Relaxed structures: LaSi

Hydrostatic pressure was applied to LaSi. The atoms and the lattice relaxed at each pressure.

LaSi (Pnma), at 1 GPa, relaxed in PBEsol (VASP):
{"group": "Pnma", "cell": {"a": 8.32, "b": 3.942, "c": 5.961}, "sites": [["La", "4c", 0.1793, 0.25, 0.1124], ["Si", "4c", 0.0333, 0.25, 0.6172]]}

LaSi (Pnma), at 2 GPa, relaxed in PBEsol (VASP):
{"group": "Pnma", "cell": {"a": 8.286, "b": 3.925, "c": 5.937}, "sites": [["La", "4c", 0.179, 0.25, 0.1118], ["Si", "4c", 0.0333, 0.25, 0.6173]]}

LaSi (Pnma), at 3 GPa, relaxed in PBEsol (VASP):
{"group": "Pnma", "cell": {"a": 8.252, "b": 3.908, "c": 5.915}, "sites": [["La", "4c", 0.1787, 0.25, 0.1113], ["Si", "4c", 0.0334, 0.25, 0.6173]]}

LaSi (Pnma), at 4 GPa, relaxed in PBEsol (VASP):
{"group": "Pnma", "cell": {"a": 8.22, "b": 3.891, "c": 5.894}, "sites": [["La", "4c", 0.1784, 0.25, 0.1108], ["Si", "4c", 0.0334, 0.25, 0.6173]]}
